Magnetic moments of LiVF4 (P21/c)

The starting structure is Materials Project mp-754895.

Method
VASP relaxed the atoms and the lattice in PBE+U, with PBE PAW potentials (Li_sv, F, V_pv), a 520 eV cutoff, Gaussian smearing of 0.05 eV, U = 3.25 eV on V d and 5×5×5 k-points along the computed cell's own vectors. r2SCAN was run once at that geometry, with no U, from the same starting spins. The spins are collinear and spin–orbit coupling is left out, so no moment has an orbital part. An atom's moment is the part within a sphere round it, so the atoms' moments needn't add up to the cell's. In a test, such moments on V to Ni lay typically 0.2 to 0.4 μB from measured ordered moments. In a test, a search of spin orders like the one below ended with antiparallel spins for three in four known antiferromagnets, and with parallel ones for seven in eight ferromagnets.

Computing times, on virtual CPUs of a shared Intel Xeon server
Method | k-points | Work | Runs | Total CPU time
PBE+U (VASP) | 5×5×5 | 1 cell of 12 atoms, relaxed | 5 | 2.1 h
r2SCAN (VASP) | 5×5×5 | 1 cell of 12 atoms, fixed geometry | 1 | 26 min
A total includes any relaxation, mostly from another method's geometry, and further runs for band edges, spin states, other properties or references, whose cells and meshes can differ.

The PBE+U formation energy is against the pure elements, each relaxed by the same method but with no U on V. It includes the fitted corrections of Wang et al. (2021) that the Materials Project uses: −0.462 eV for each F and −1.700 eV for each V. In a test on known compounds, such values lay typically 0.05 eV per atom from measured enthalpies, and over 0.18 in one case of ten. It doesn't show whether the crystal is stable against other compounds.

Results
Property | Method and value
Net spin moment of the 12-atom cell | PBE+U gives 4.00 μB, r2SCAN gives 4.00 μB
Formation energy | PBE+U gives −3.232 eV/atom
Volume | PBE+U gives 11.57 Å³ per atom

In PBE+U the state given has parallel spins, and a gap at the computed k-points. Its spins started with sizes of 3 μB on V. The crystal was first relaxed from a start with parallel spins, and two other patterns of signs were then tried at that geometry. The first state is the one given. The nearest other had antiparallel spins that cancel, and lay within 1 meV per atom of V of it, above or below. So small a difference leaves the true order open. The relaxation kept the symmetry of the atoms and their starting spins. Any distortions of under 0.02 Å were then averaged out.

Structure
The crystal is monoclinic (P21/c). Its 12-atom cell in POSCAR format:
LiVF4
1.0
5.6104 0 0.0081
0 4.7594 0
-2.3068 0 5.1982
Li F V
2 8 2
Direct
0.5 0 0.5
0.5 0.5 0
0.858 0.7054 0.1537
0.858 0.7946 0.6537
0.6676 0.3153 0.3598
0.6676 0.1847 0.8598
0.3324 0.8153 0.1402
0.3324 0.6847 0.6402
0.142 0.2054 0.3463
0.142 0.2946 0.8463
0 0.5 0.5
0 0 0

Spin moments in μB, in the same order of atoms:
PBE+U: 0.00 0.00 0.00 0.00 0.00 0.00 0.00 0.00 0.00 0.00 1.91 1.91
r2SCAN: 0.00 0.00 0.01 0.01 0.00 0.00 0.00 0.00 0.01 0.01 1.88 1.88